Relaxed structures from a DFT study of Rh on Si's site in SiC (F-43m)

They can include metastable forms and reference structures, such as a clean host or a free molecule. Learned potentials proposed many of the starting structures, and made any amorphous part.

A periodic cell (C36RhSi35, charge -1), relaxed in DD-RSH-CAM:
72
Lattice="0 -4.3567 8.7134 8.7134 0 4.3567 -4.3567 8.7134 0" pbc="T T T"
C 1.23 1.13 1.126
C -1.094 3.256 1.087
Si 2.212 -0.009 2.173
Si 0.014 2.16 2.158
Si -2.182 4.354 2.177
Si -0.003 6.522 2.18
C 1.092 -1.086 3.26
C -1.089 1.09 3.26
C 3.279 1.089 3.285
C 1.092 3.268 3.258
C -1.096 5.438 3.269
C 3.259 5.46 3.27
C 1.056 7.616 3.265
Si 0.006 4.345 4.346
Si 2.148 6.541 4.348
Si -0.002 0.001 4.351
Si 4.352 0.001 4.368
Si -2.171 2.183 4.357
Si 2.179 2.18 4.353
Si 6.499 2.179 4.367
Si 4.349 4.379 4.356
Si -2.186 6.532 4.357
C 3.264 -1.094 5.449
C 1.092 1.087 5.444
C -1.075 3.267 5.427
C 3.262 3.277 5.444
C 1.079 5.431 5.435
C 5.451 5.454 5.445
C 5.416 1.098 5.46
C -3.269 5.439 5.451
C 3.133 7.591 5.483
Si 4.373 -2.172 6.532
Si 2.174 -0.007 6.538
Si 6.511 0.016 6.532
Si 0.001 2.177 6.534
Si 4.34 2.186 6.54
Si -2.148 4.363 6.535
Si 2.175 4.363 6.529
Si 4.348 6.556 6.517
Si -0.011 -2.198 6.554
C 1.098 -1.109 7.628
C 5.433 -1.075 7.64
C -1.066 1.066 7.629
C 3.26 1.089 7.63
C -3.128 3.224 7.582
C 1.096 3.263 7.621
C 5.44 3.266 7.627
C -1.06 5.45 7.608
C 3.266 5.449 7.623
Rh 0.005 -4.357 8.714
Si 2.217 -2.187 8.704
Si 6.53 -2.172 8.713
Si 0.01 -0.02 8.716
Si 4.36 0.01 8.724
Si -2.143 2.177 8.719
Si 2.178 2.176 8.721
Si 0.004 4.356 8.701
Si 4.351 4.359 8.718
C 5.435 -3.267 9.784
C 3.283 -1.071 9.806
C 7.625 -1.088 9.803
C 1.092 1.079 9.805
C 5.453 1.099 9.805
C -1.058 3.257 9.803
C 3.264 3.269 9.813
Si 4.359 -2.175 10.894
Si 2.188 0.002 10.891
Si 6.538 0.005 10.9
Si 4.37 2.196 10.91
Si 2.144 4.349 10.898
C 7.484 -3.228 11.947
C 5.43 -1.064 11.985
